Relaxed structures: CaAu6Si2

In CaAu6Si2, one Au atom in 24 (14-fold site) was replaced by Cu or Pt. All runs used one cell of 36 atoms, in which the atoms and the lattice relaxed.

CaAu6Si2 (P4/mmm), relaxed in r2SCAN:
{"group": "P4/mmm", "cell": {"a": 4.388, "c": 8.563}, "sites": [["Au", "1b", 0, 0, 0.5], ["Au", "1d", 0.5, 0.5, 0.5], ["Au", "4i", 0, 0.5, 0.2716], ["Ca", "1a", 0, 0, 0], ["Si", "2h", 0.5, 0.5, 0.1372]]}

CaAu6Si2 (P4/mmm), relaxed in PBEsol:
{"group": "P4/mmm", "cell": {"a": 4.342, "c": 8.527}, "sites": [["Au", "1b", 0, 0, 0.5], ["Au", "1d", 0.5, 0.5, 0.5], ["Au", "4i", 0, 0.5, 0.2744], ["Ca", "1a", 0, 0, 0], ["Si", "2h", 0.5, 0.5, 0.1374]]}

CaAu6Si2 (P4/mmm), relaxed in HSE06:
{"group": "P4/mmm", "cell": {"a": 4.407, "c": 8.511}, "sites": [["Au", "1b", 0, 0, 0.5], ["Au", "1d", 0.5, 0.5, 0.5], ["Au", "4i", 0, 0.5, 0.2731], ["Ca", "1a", 0, 0, 0], ["Si", "2h", 0.5, 0.5, 0.1382]]}

Cu substituting for Au (14-fold site) in CaAu6Si2 (P4/mmm), 1 in 24, relaxed in r2SCAN:
{"group": "I4/mmm", "cell": {"a": 8.863, "c": 16.683}, "sites": [["Au", "2a", 0, 0, 0], ["Au", "4c", 0, 0.5, 0], ["Au", "8h", 0.248, 0.248, 0.5], ["Au", "16n", 0, 0.2474, 0.3889], ["Au", "16n", 0, 0.2498, 0.1135], ["Ca", "8f", 0.25, 0.25, 0.25], ["Cu", "2b", 0, 0, 0.5], ["Si", "4e", 0, 0, 0.1808], ["Si", "4e", 0, 0, 0.3223], ["Si", "8g", 0, 0.5, 0.1795]]}

Cu substituting for Au (14-fold site) in CaAu6Si2 (P4/mmm), 1 in 24, relaxed in PBEsol:
{"group": "I4/mmm", "cell": {"a": 8.797, "c": 16.548}, "sites": [["Au", "2a", 0, 0, 0], ["Au", "4c", 0, 0.5, 0], ["Au", "8h", 0.2495, 0.2495, 0.5], ["Au", "16n", 0, 0.247, 0.3906], ["Au", "16n", 0, 0.2499, 0.1123], ["Ca", "8f", 0.25, 0.25, 0.25], ["Cu", "2b", 0, 0, 0.5], ["Si", "4e", 0, 0, 0.1805], ["Si", "4e", 0, 0, 0.3227], ["Si", "8g", 0, 0.5, 0.1789]]}

Cu substituting for Au (14-fold site) in CaAu6Si2 (P4/mmm), 1 in 24, relaxed in HSE06:
{"group": "I4/mmm", "cell": {"a": 8.863, "c": 16.741}, "sites": [["Au", "2a", 0, 0, 0], ["Au", "4c", 0, 0.5, 0], ["Au", "8h", 0.2487, 0.2487, 0.5], ["Au", "16n", 0, 0.2476, 0.3891], ["Au", "16n", 0, 0.2499, 0.1129], ["Ca", "8f", 0.25, 0.25, 0.25], ["Cu", "2b", 0, 0, 0.5], ["Si", "4e", 0, 0, 0.181], ["Si", "4e", 0, 0, 0.3219], ["Si", "8g", 0, 0.5, 0.1799]]}

Pt substituting for Au (14-fold site) in CaAu6Si2 (P4/mmm), 1 in 24, relaxed in r2SCAN:
{"group": "I4/mmm", "cell": {"a": 8.9, "c": 16.597}, "sites": [["Au", "2a", 0, 0, 0], ["Au", "4c", 0, 0.5, 0], ["Au", "8h", 0.2492, 0.2492, 0], ["Au", "16n", 0, 0.2479, 0.1149], ["Au", "16n", 0, 0.2512, 0.3888], ["Ca", "8f", 0.25, 0.25, 0.25], ["Pt", "2b", 0, 0, 0.5], ["Si", "4e", 0, 0, 0.1838], ["Si", "4e", 0, 0, 0.3265], ["Si", "8g", 0, 0.5, 0.1788]]}

Pt substituting for Au (14-fold site) in CaAu6Si2 (P4/mmm), 1 in 24, relaxed in PBEsol:
{"group": "I4/mmm", "cell": {"a": 8.791, "c": 16.606}, "sites": [["Au", "2a", 0, 0, 0], ["Au", "4c", 0, 0.5, 0], ["Au", "8h", 0.2498, 0.2498, 0.5], ["Au", "16n", 0, 0.2483, 0.1131], ["Au", "16n", 0, 0.2508, 0.3894], ["Ca", "8f", 0.25, 0.25, 0.25], ["Pt", "2b", 0, 0, 0.5], ["Si", "4e", 0, 0, 0.1828], ["Si", "4e", 0, 0, 0.325], ["Si", "8g", 0, 0.5, 0.179]]}

Pt substituting for Au (14-fold site) in CaAu6Si2 (P4/mmm), 1 in 24, relaxed in HSE06:
{"group": "I4/mmm", "cell": {"a": 8.884, "c": 16.678}, "sites": [["Au", "2a", 0, 0, 0], ["Au", "4c", 0, 0.5, 0], ["Au", "8h", 0.2495, 0.2495, 0], ["Au", "16n", 0, 0.2482, 0.114], ["Au", "16n", 0, 0.2507, 0.3893], ["Ca", "8f", 0.25, 0.25, 0.25], ["Pt", "2b", 0, 0, 0.5], ["Si", "4e", 0, 0, 0.1835], ["Si", "4e", 0, 0, 0.3254], ["Si", "8g", 0, 0.5, 0.1791]]}
